Magnetic moments of ErHo2Mn4Sn4 (Immm)

The starting structure is that of Er3Cu4Sn4 (Immm), with the Er on one of its sites replaced by Ho, and Cu replaced by Mn.

Method
VASP relaxed the atoms and the lattice in PBE, with PBE PAW potentials (Mn_pv, Sn_d, Ho_3, Er_3), a 520 eV cutoff, Gaussian smearing of 0.1 eV and 6×6×6 k-points along the computed cell's own vectors. The spins are collinear and spin–orbit coupling is left out, so no moment has an orbital part. An atom's moment is the part within a sphere round it, so the atoms' moments needn't add up to the cell's. In a test, such moments on V to Ni lay typically 0.2 to 0.4 μB from measured ordered moments. In a test, a search of spin orders like the one below ended with antiparallel spins for three in four known antiferromagnets, and with parallel ones for seven in eight ferromagnets.

Computing times, on virtual CPUs of a shared Intel Xeon server
Method | k-points | Work | Runs | Total CPU time
PBE (VASP) | 6×6×6 | 1 cell of 11 atoms, relaxed | 7 | 28 h
A total includes any relaxation, mostly from another method's geometry, and further runs for band edges, spin states, other properties or references, whose cells and meshes can differ.

The 4f electrons of Ho are frozen in the core, as in Ho³⁺, so no computed moment includes theirs. By Hund's rules the free ion has 10 μB, from spin and orbit together, and a crystal's field can lower that. The 4f electrons of Er are frozen in the core, as in Er³⁺, so no computed moment includes theirs. By Hund's rules the free ion has 9 μB, from spin and orbit together, and a crystal's field can lower that. The PBE formation energy is against the pure elements, each relaxed by the same method, and has no fitted corrections. In a test on known compounds, such values lay typically 0.05 eV per atom from measured enthalpies, and over 0.18 in one case of ten. It doesn't show whether the crystal is stable against other compounds.

Results
Net spin moment of the 11-atom cell, without the 4f electrons of Ho and Er: PBE gives 13.29 μB
Formation energy: PBE gives −0.250 eV/atom
Volume: PBE gives 21.63 Å³ per atom

In PBE the state given has parallel spins, and no gap or one of under 0.1 eV. Its spins started with sizes of 4 μB on Mn. The crystal was first relaxed from a start with parallel spins, and two other patterns of signs were then tried at that geometry. The first state is the one given. The nearest other had antiparallel spins that cancel, and lay 8 meV per atom of Mn above it. So small a difference leaves the true order open. The relaxation kept the symmetry of the atoms and their starting spins. Any distortions of under 0.02 Å were then averaged out.

Structure
The crystal is orthorhombic (Immm). Its 11-atom cell in POSCAR format:
ErHo2Mn4Sn4
1.0
-4.4629 0 0
0 7.3323 0
2.2315 -3.6662 -7.2707
Mn Sn Ho Er
4 4 2 1
Direct
0.6785 0.3683 0.3569
0.6785 0.9887 0.3569
0.3215 0.6317 0.6431
0.3215 0.0113 0.6431
0.7842 0.7842 0.5685
0.2158 0.2158 0.4315
0.5 0.2959 0
0.5 0.7041 0
0.1277 0.6277 0.2555
0.8723 0.3723 0.7445
0 0 0

Spin moments in μB, without the 4f electrons of Ho and Er, in the same order of atoms:
PBE: 3.23 3.23 3.23 3.23 −0.10 −0.10 −0.04 −0.04 0.02 0.02 −0.11